Crystal record: LaZr3Si4 (Pm)

The starting structure is that of ZrSi (Pnma), with 1/4 of the Zr replaced by La in one ordered arrangement.

How was it computed?
VASP relaxed the cell in r2SCAN, with PBE PAW potentials (Si, Zr_sv, La), a 450 eV cutoff, Gaussian smearing of 0.1 eV. A copy was also relaxed with PBE (VASP) and the machine-learned potential PET-MAD-S 1.6.

Computing times, on virtual CPUs of a shared server
Method | k-points | One run
r2SCAN (VASP) | 7×10×5 | not given
r2SCAN (GPAW) | 7×10×5 | 14 min on 8 CPUs
PBE (VASP) | 7×10×5 | not given
TPSS (Quantum ESPRESSO) | 7×10×5 | not given
PET-MAD-S 1.6 | n/a | under 1 s on 1 CPU
One run is the wall time to compute the 8-atom cell from scratch, at fixed geometry with those k-points, plus any analysis of its bands, orbitals and charges, which differs between methods.

The density of states is a broadened average over interpolated bands, and can be 20% or more from the value at the Fermi level itself. The k-mesh alone can make changes of about 3% in the density of states, so its trend here is hardly resolved.

Where are the atoms?
The crystal is monoclinic (Pm). Its primitive cell in fractional coordinates:
a, b, c = 5.512, 3.817, 7.46 Å; α, β, γ = 90°, 88.25°, 90°
Si 0.6286 0.5 0.0195
Si 0.3564 0 0.9511
Si 0.1341 0 0.4725
Si 0.8745 0.5 0.5573
Zr 0.1212 0.5 0.1677
Zr 0.8839 0 0.8226
Zr 0.3742 0.5 0.6873
La 0.6271 0 0.322

What is known of its stability?
At 0 K, PET-MAD-S 1.6 finds no imaginary vibration in a supercell of 32 atoms.

What does the calculation predict?
Formation energy (eV/atom): PBE gives −0.769, PET-MAD-S 1.6 gives −0.828
Volume per atom (Å³): r2SCAN gives 19.61, PBE gives 19.65, PET-MAD-S 1.6 gives 19.50
Bulk modulus (GPa): PET-MAD-S 1.6 gives 108
Density of states at E_F (states/eV per atom): r2SCAN gives 0.43, PBE gives 0.46

It has no band gap in r2SCAN, and the states at the Fermi level are mainly Zr d.